Orthorhombic CsTlVF6 from first principles

The starting structure is that of CsCuTlF6 (Imma), with Cu replaced by V.

VASP relaxed the atoms and the lattice in PBE+U, with PBE PAW potentials (F, V_pv, Cs_sv, Tl_d), a 520 eV cutoff, Gaussian smearing of 0.05 eV, U = 3.25 eV on V d and 4×4×4 k-points along the computed cell's own vectors. r2SCAN was run once at that geometry, with no U, from the same starting spins. The spins are collinear and spin–orbit coupling is left out, so no moment has an orbital part. An atom's moment is the part within a sphere round it, so the atoms' moments needn't add up to the cell's. In a test, such moments on V to Ni lay typically 0.2 to 0.4 μB from measured ordered moments. In a test, a search of spin orders like the one below ended with antiparallel spins for three in four known antiferromagnets, and with parallel ones for seven in eight ferromagnets.

Computing times, on virtual CPUs of a shared Intel Xeon server
Method | k-points | Work | Runs | Total CPU time
PBE+U (VASP) | 4×4×4 | 1 cell of 18 atoms, relaxed | 9 | 7.7 h
r2SCAN (VASP) | 4×4×4 | 1 cell of 18 atoms, fixed geometry | 1 | 3.8 h
A total includes any relaxation, mostly from another method's geometry, and further runs for band edges, spin states, other properties or references, whose cells and meshes can differ.

A machine-learned potential finds that the relaxed structure, once disturbed, distorts and gains about 9 meV per atom or more. The atoms moved far, or the cell changed much in shape, as it relaxed. So its bonds may not be those of the starting structure. The PBE+U formation energy is against the pure elements, each relaxed by the same method but with no U on V. It includes the fitted corrections of Wang et al. (2021) that the Materials Project uses: −0.462 eV for each F and −1.700 eV for each V. In a test on known compounds, such values lay typically 0.05 eV per atom from measured enthalpies, and over 0.18 in one case of ten. It doesn't show whether the crystal is stable against other compounds.

The crystal is orthorhombic, Imma (No. 74), with a = 7.583 Å, b = 8.576 Å, c = 11.374 Å. These and the sites are of the conventional cell, and the computed one has 18 atoms.

Element | Site | Position | Spin moment in PBE+U (μB) | Spin moment in r2SCAN (μB)
F | 4e | 0, 1/4, 0.1290 | −0.02 | −0.06
F | 4e | 0, 3/4, 0.1969 | 0.00 | −0.01
F | 16j | 0.2010, 0.0953, 0.6412 | −0.01 | −0.01
V | 4d | 1/4, 1/4, 3/4 | 1.04 | 1.13
Cs | 4e | 0, 1/4, 0.3792 | 0.00 | 0.00
Tl | 4a | 0, 0, 0 | −0.01 | −0.05

Net spin moment of the 18-atom cell: PBE+U gives 2.00 μB, r2SCAN gives 2.00 μB
Formation energy: PBE+U gives −2.864 eV/atom
Volume: PBE+U gives 20.55 Å³ per atom

In PBE+U the state given has parallel spins, and a gap at the computed k-points. Its spins started with sizes of 3 μB on V. The crystal was first relaxed from a start with parallel spins, and one other pattern of signs was then tried at that geometry. The first state is the one given. The other had antiparallel spins that cancel, and lay within 1 meV per atom of V of it, above or below. So small a difference leaves the true order open. The relaxation kept the symmetry of the atoms and their starting spins. Any distortions of under 0.02 Å were then averaged out.